Crystal record: K3LiBr4 (Pm-3m)

This crystal was built from LiBr (Fm-3m) by replacing 75% of the Li by K in an ordered pattern.

The geometry is from PBEsol (Quantum ESPRESSO, 45 Ry cutoff) under symmetry constraints. Single-point runs followed with the hybrid PBE0@PBE (GPAW). Values from r2SCAN (VASP) follow a separate relaxation.

Computing times, on virtual CPUs of a shared server
Method | k-points | One run
PBEsol (Quantum ESPRESSO) | 5×5×5 | 3.1 min on 1 CPU
r2SCAN (VASP) | 5×5×5 | not given
PBE0@PBE (GPAW) | 3×3×3 | not given
One run is the wall time to compute the 8-atom cell from scratch, at fixed geometry with those k-points, plus any analysis of its bands, orbitals and charges, which differs between methods.

A machine-learned potential finds that this structure, once disturbed, distorts and gains at least 62 meV per atom. The formation energy's elemental references include the Br2 molecule.

The crystal is cubic (Pm-3m). Its primitive cell in JSON:
{"lattice_angstrom": [[6.3483, 0.0, 0.0], [0.0, -6.3483, 0.0], [0.0, 0.0, -6.3483]], "species": ["K", "K", "K", "Li", "Br", "Br", "Br", "Br"], "fractional": [[0.0, 0.0, 0.0], [0.0, 0.5, 0.5], [0.5, 0.0, 0.5], [0.5, 0.5, 0.0], [0.5, 0.5, 0.5], [0.5, 0.0, 0.0], [0.0, 0.5, 0.0], [0.0, 0.0, 0.5]]}

K has 6 Br at 3.17 Å; Li has 6 Br at 3.17 Å.

Property | PBEsol | PBE0@PBE | r2SCAN
Band gap (eV) | 3.99 | 5.96 | 4.77
Formation energy (eV/atom) | −1.737 | n/a | −1.939
Volume per atom (Å³) | 31.98 | n/a | 33.17
Bulk modulus (GPa) | 18 | n/a | n/a
Harmonic-mean electron mass (m_e) | 0.402 | n/a | 0.423
Harmonic-mean hole mass (m_e) | 1.14 | n/a | 1.30

In PBEsol the gap is direct in this ordered cell; the valence edge is mainly Br p.

At 0 K, PBEsol finds it unstable, with imaginary vibration at the zone centre (down to 153i cm⁻¹).